Monoclinic Ca3MnO4F from first principles

The starting structure is that of Sr3GaO4F (I4/mcm), with Ga replaced by Mn, and Sr replaced by Ca.

Method
VASP relaxed the atoms and the lattice in PBE+U, with PBE PAW potentials (O, F, Ca_pv, Mn_pv), a 520 eV cutoff, Gaussian smearing of 0.05 eV, U = 3.9 eV on Mn d and 5×5×5 k-points along the computed cell's own vectors. r2SCAN was run once at that geometry, with no U, from the same starting spins. The spins are collinear and spin–orbit coupling is left out, so no moment has an orbital part. An atom's moment is the part within a sphere round it, so the atoms' moments needn't add up to the cell's. In a test, such moments on V to Ni lay typically 0.2 to 0.4 μB from measured ordered moments. In a test, a search of spin orders like the one below ended with antiparallel spins for three in four known antiferromagnets, and with parallel ones for seven in eight ferromagnets.

Computing times, on virtual CPUs of a shared server
Method | k-points | Work | Runs | Total CPU time
PBE+U (VASP) | 5×5×5 | 1 cell of 18 atoms, relaxed | 28 | 42 h
r2SCAN (VASP) | 5×5×5 | 1 cell of 18 atoms, fixed geometry | 1 | 3.7 h
A total includes any relaxation, mostly from another method's geometry, and further runs for band edges, spin states, other properties or references, whose cells and meshes can differ.

The PBE+U formation energy is against the pure elements, each relaxed by the same method but with no U on Mn. It includes the fitted corrections of Wang et al. (2021) that the Materials Project uses: −0.687 eV for each O, −0.462 eV for each F and −1.668 eV for each Mn. In a test on known compounds, such values lay typically 0.05 eV per atom from measured enthalpies, and over 0.18 in one case of ten. It doesn't show whether the crystal is stable against other compounds.

Structure
The crystal is monoclinic (Cc). Its 18-atom cell in POSCAR format:
Ca3MnO4F
1.0
-3.2214 3.3267 5.746
3.2213 -3.1041 5.6202
3.2214 3.1041 -5.6202
O F Ca Mn
8 2 6 2
Direct
0.4369 0.026 0.1817
0.2082 0.7274 0.214
0.5539 0.9766 0.8147
0.0539 0.2395 0.5776
0.7082 0.4944 0.481
0.9369 0.7553 0.4111
0.2881 0.5065 0.5195
0.7881 0.2687 0.7818
0.4939 0.4959 0.0002
0.9939 0.9939 0.9982
0.8276 0.3322 0.156
0.3276 0.1718 0.4956
0.669 0.8286 0.5028
0.169 0.6664 0.8406
0.2536 0.3193 0.0663
0.7536 0.6875 0.9345
0.7466 0.2009 0.4495
0.2466 0.7972 0.5459

Spin moments in μB, in the same order of atoms:
PBE+U: 0.00 0.02 0.00 0.00 0.02 0.00 0.02 0.02 0.00 0.00 0.01 0.01 0.01 0.01 0.00 0.00 3.74 3.74
r2SCAN: 0.04 0.06 0.04 0.04 0.06 0.04 0.06 0.06 0.00 0.00 0.02 0.02 0.02 0.02 0.00 0.00 3.57 3.57

Results
Net spin moment of the 18-atom cell: PBE+U gives 8.00 μB, r2SCAN gives 7.99 μB
Formation energy: PBE+U gives −3.002 eV/atom
Volume: PBE+U gives 13.08 Å³ per atom

In PBE+U the state given has parallel spins, and a gap at the computed k-points. Its spins started with sizes of 5 μB on Mn. The crystal was first relaxed from a start with parallel spins, and one other pattern of signs was then tried at that geometry. The first state was taken further. The other had antiparallel spins that cancel, and lay 27 meV per atom of Mn above it. An order that wasn't tried may lie lower. While the symmetry was kept, the lowest of these states had partly filled d levels and no gap. So it was relaxed again with no symmetry, which lets the d orbitals fill otherwise. That lowered it by 56 meV per atom, and gave the structure and values here. The orders weren't compared again. Any distortions of under 0.02 Å were then averaged out. The crystal started in the space group I4/mcm and ended in Cc. That change may belong to this one state at 0 K, and need not be seen in a sample.